Relaxed structures: CuIn2GeO6

In CuIn2GeO6, every Cu atom was replaced by Mg or Cd. Each began in the structure of CuIn2GeO6, and the atoms and the lattice relaxed within its symmetry.

CdIn2GeO6 (P-6m2), held on the lattice of CuIn2GeO6, relaxed in LDA (VASP):
{"group": "P-6m2", "cell": {"a": 3.396, "c": 11.391}, "sites": [["Cd", "1f", "2/3", "1/3", 0.5], ["Ge", "1c", "1/3", "2/3", 0], ["In", "2g", 0, 0, 0.2529], ["O", "1a", 0, 0, 0], ["O", "1b", 0, 0, 0.5], ["O", "2h", "1/3", "2/3", 0.1522], ["O", "2i", "2/3", "1/3", 0.306]]}
